HfZrCrN3 (P3m1)

HfZrCrN3 was modelled from HfZrTiN3 (P3m1; itself made from ZrN by substitution) by replacing Ti by Cr.

How was it computed?
Structure relaxed by PBE in the program GPAW. Relaxed separately: the machine-learned potential MACE-MPA-0 and RPBE (VASP).

Computing times, on virtual CPUs of a shared server
Method | k-points | One run
PBE (GPAW) | 13×13×5 | 2.5 min on 8 CPUs
RPBE (VASP) | 13×13×5 | not given
r2SCAN+rVV10 (VASP) | 13×13×5 | not given
MACE-MPA-0 | n/a | under 1 s on 1 CPU
One run is the wall time to compute the 6-atom cell from scratch, at fixed geometry with those k-points, plus any analysis of its bands, orbitals and charges, which differs between methods.

The density of states is a broadened average over interpolated bands, and can be 20% or more from the value at the Fermi level itself. The spins were started parallel, and another order may lie lower.

Where are the atoms?
The crystal is trigonal (P3m1). Its primitive cell in POSCAR format:
HfZrCrN3
1.0
0 -1.5873 -2.7492
0 -1.5873 2.7492
-7.4516 0 0
N Cr Zr Hf
3 1 1 1
Direct
0 0 0.9832
0.6667 0.3333 0.329
0.3333 0.6667 0.691
0.6667 0.3333 0.83
0 0 0.5144
0.3333 0.6667 0.1525

What is known of its stability?
At 0 K, MACE-MPA-0 finds no imaginary vibration in a supercell of 24 atoms.

What does the calculation predict?
Property | Method and value
Formation energy (eV/atom) | PBE gives −1.265, MACE-MPA-0 gives −1.320, RPBE gives −1.130
Spin moment per atom (μB) | PBE gives 0.34, RPBE gives 0.36
Volume per atom (Å³) | PBE gives 10.84, MACE-MPA-0 gives 10.69, RPBE gives 11.07
Bulk modulus (GPa) | MACE-MPA-0 gives 231
Density of states at E_F (states/eV per atom) | PBE gives 0.33, RPBE gives 0.34

It has no band gap in PBE, and the states at the Fermi level are mainly Cr d and Zr d.